Relaxed structures: BiSbSe2Br2

In BiSbSe2Br2, one Se atom in 8 (next to 3 Sb) was replaced by S or As. All runs used one cell of 24 atoms, in which the atoms and the lattice relaxed.

S substituting for Se (next to 3 Sb) in BiSbSe2Br2 (P21/m), 1 in 8, relaxed in PBE+D3(BJ) (VASP):
24
Lattice="0 -8.0872 0 8.2163 0 -0.0076 -0.0078 -4.0436 10.286" pbc="T T T"
S 6.873 -5.054 0.425
Se 6.75 -1.011 0.505
Sb 1.018 -5.054 1.345
Sb 1.048 -1.011 1.367
Br 3.964 -7.063 1.796
Br 3.964 -3.046 1.796
Br 8.014 -7.056 3.175
Br 8.014 -3.053 3.175
Bi 5.175 -9.098 3.722
Bi 5.179 -5.054 3.708
Se 2.568 -9.098 4.605
Se 2.573 -5.054 4.613
Se 5.632 -7.077 5.666
Se 5.632 -3.032 5.666
Bi 3.035 -7.078 6.552
Bi 3.035 -3.031 6.552
Br 0.169 -9.098 7.099
Br 0.117 -5.054 7.132
Br 4.278 -9.098 8.487
Br 4.257 -5.054 8.47
Sb 7.148 -11.088 8.951
Sb 7.148 -7.108 8.951
Se 1.455 -11.129 9.791
Se 1.455 -7.068 9.791

As substituting for Se (next to 3 Sb) in BiSbSe2Br2 (P21/m), 1 in 8, relaxed in PBE+D3(BJ) (VASP):
24
Lattice="0 -8.1038 0 8.4558 0 -0.1796 -0.2255 -4.0519 9.9859" pbc="T T T"
Se 6.945 -1.013 0.225
As 6.816 -5.065 0.257
Sb 0.904 -5.065 1.305
Sb 0.954 -1.013 1.415
Br 4.163 -7.124 1.616
Br 4.163 -3.006 1.616
Br 8.122 -7.13 2.987
Br 8.122 -3 2.987
Bi 5.27 -5.065 3.519
Bi 5.285 -9.117 3.573
Se 2.636 -9.117 4.317
Se 2.629 -5.065 4.271
Se 5.617 -7.065 5.534
Se 5.617 -3.065 5.534
Bi 2.94 -7.067 6.284
Bi 2.94 -3.062 6.284
Br 0.253 -5.065 6.724
Br 0.126 -9.117 6.777
Br 4.079 -9.117 8.212
Br 4.057 -5.065 8.23
Sb 7.266 -11.093 8.459
Sb 7.266 -7.14 8.459
Se 1.299 -11.146 9.545
Se 1.299 -7.087 9.545
